IrPt2Te6 (C2/m)

The starting structure is that of PtTe2 (P-3m1), with 1/3 of the Pt replaced by Ir in one ordered arrangement.

We optimised the atoms and lattice with plane-wave PBE in GPAW, keeping the symmetry. For comparison we relaxed it with the machine-learned potential PET-OMAD-S.

Computing times, on virtual CPUs of a shared server
Method | k-points | One run
PBE (GPAW) | 7×6×7 | 3.7 min on 8 CPUs
r2SCAN (VASP) | 7×6×7 | not given
PET-OMAD-S | n/a | under 1 s on 1 CPU
One run is the wall time to compute the 9-atom cell from scratch, at fixed geometry with those k-points, plus any analysis of its bands, orbitals and charges, which differs between methods.

The density of states is a broadened average over interpolated bands, and can be 20% or more from the value at the Fermi level itself.

Property | Method and value
Formation energy (eV/atom) | PBE gives −0.377, PET-OMAD-S gives −0.344
Volume per atom (Å³) | PBE gives 25.50, PET-OMAD-S gives 24.35
Bulk modulus (GPa) | PET-OMAD-S gives 65
Density of states at E_F (states/eV per atom) | PBE gives 0.23

It has no band gap in PBE. Local-orbital vdW-DF-C09 in the program SIESTA disagrees on the formation energy, giving −0.207 eV/atom.

At 0 K, PET-OMAD-S finds no imaginary vibration in a supercell of 72 atoms.

The crystal is monoclinic (C2/m). Its primitive cell in JSON:
{"lattice_angstrom": [[0.0, 4.0552, 0.0], [-0.0036, 0.0, 5.3623], [10.5536, -2.0276, -0.0076]], "species": ["Te", "Te", "Te", "Te", "Te", "Te", "Ir", "Pt", "Pt"], "fractional": [[0.2778, 0.2536, 0.5556], [0.7222, 0.7464, 0.4444], [0.6091, 0.2469, 0.2182], [0.0533, 0.7499, 0.1065], [0.9467, 0.2501, 0.8935], [0.3909, 0.7531, 0.7818], [0.5, 0.0, 0.0], [0.8336, 0.0027, 0.6672], [0.1664, 0.9973, 0.3328]]}